Crystal record: Zr2Nb4TaMoGe4 (I4mm)

Zr2Nb4TaMoGe4 was built from ZrTi2TaGe2 (P4mm) by replacing 50% of the Ta by Mo in an ordered pattern, then replacing Ti by Nb.

The geometry is from PBEsol (420 eV cutoff) under symmetry constraints. Values from the hybrid HSE06, the machine-learned potential PET-OMAD-S and r2SCAN follow a separate relaxation.

Computing times, on virtual CPUs of a shared AMD EPYC server
Method | k-points | One run
PBEsol | 7×7×7 | 1.7 min on 1 CPU
r2SCAN | 7×7×7 | 84 s on 1 CPU
HSE06 | 7×7×7 | 78 s on 16 CPUs
PET-OMAD-S | n/a | under 1 s on 1 CPU
One run is the wall time to compute the 12-atom cell from scratch, at fixed geometry with those k-points, plus any analysis of its bands, orbitals and charges, which differs between methods.

PBEsol: This metal's phonons change too much with the k-mesh or smearing to give. HSE06 tends to make a metal's bands too wide and its moments too large, so a GGA is often nearer to measurement. The density of states is a broadened average over interpolated bands, and can be 20% or more from the value at the Fermi level itself.

The crystal is tetragonal (I4mm). Its primitive cell in fractional coordinates:
a, b, c = 5.305, 5.305, 8.242 Å; α, β, γ = 108.77°, 108.77°, 90°
Nb 0.9357 0.9366 0.3723
Nb 0.4366 0.4357 0.3723
Nb 0.4366 0.9366 0.3723
Nb 0.9357 0.4357 0.3723
Ge 0.3207 0.3207 0.6415
Ge 0.8207 0.8207 0.6415
Ge 0.0494 0.5494 0.0987
Ge 0.5472 0.0472 0.0944
Zr 0.0037 0.0037 0.0073
Zr 0.5037 0.5037 0.0073
Mo 0.3632 0.8632 0.7264
Ta 0.8654 0.3654 0.7308

Property | PBEsol | HSE06 | PET-OMAD-S | r2SCAN
Formation energy (eV/atom) | −0.467 | −0.516 | −0.470 | −0.466
Volume per atom (Å³) | 17.21 | 17.45 | 17.21 | 17.62
Density of states within 0.4 eV of E_F (states/eV per atom) | 0.56 | 0.43 | n/a | 0.53

It has no band gap in PBEsol. It has none in HSE06 either.

At 0 K, PBEsol finds almost no stiffness against one strain.